Computed properties of PdNi (Pm-3m)

This crystal was modelled from PdNi (C2/m; itself made from Pd by substitution) by relaxing it anew from the CsCl type structure.

VASP relaxed the cell in PBE, with PBE PAW potentials (Ni, Pd), a 450 eV cutoff, Gaussian smearing of 0.1 eV. That geometry also served for rSCAN (Quantum ESPRESSO). A copy was also relaxed with the machine-learned potential PET-OMat-S.

Computing times, on virtual CPUs of a shared server
Method | k-points | One run
PBE (VASP) | 12×12×12 | not given
rSCAN (Quantum ESPRESSO) | 12×12×12 | 4.7 min on 2 CPUs
PET-OMat-S | n/a | under 1 s on 1 CPU
One run is the wall time to compute the 2-atom cell from scratch, at fixed geometry with those k-points, plus any analysis of its bands, orbitals and charges, which differs between methods.

A machine-learned potential finds that this structure, once disturbed, distorts and gains at least 41 meV per atom. The density of states is a broadened average over interpolated bands, and can be 20% or more from the value at the Fermi level itself. Bulk PdNi (CsCl type) was computed with parallel spins. At its relaxed geometry under PBE, the lower of two antiparallel starts ends about 20 meV per magnetic atom higher, and no other order was tried.

Formation energy (eV/atom): PBE gives 0.067, PET-OMat-S gives 0.064
Spin moment per atom (μB): PBE gives 0.52, rSCAN gives 0.56
Volume per atom (Å³): PBE gives 13.29, PET-OMat-S gives 13.17
Density of states at E_F (states/eV per atom): PBE gives 1.42, rSCAN gives 1.10
Highest phonon at Γ (cm⁻¹): PBE gives 208, PET-OMat-S gives 209

It has no band gap in PBE, and the states at the Fermi level are mainly Ni d and Pd d. The force field MEAM disagrees on the highest TO phonon at Γ, giving 274 cm⁻¹.

A sample of this composition has been made, with a cell that fits Fm-3m (quoted by Loria et al., 2018).

At 0 K, PBE finds it unstable against strain, though PBE in the program Quantum ESPRESSO finds no imaginary vibration at the zone centre. In PBE another structure, of space group C2/m, lies 39 meV/atom lower.

The crystal is cubic (Pm-3m). Its primitive cell in fractional coordinates:
a, b, c = 2.984, 2.984, 2.984 Å; α, β, γ = 90°, 90°, 90°
Ni 0 0 0
Pd 0.5 0.5 0.5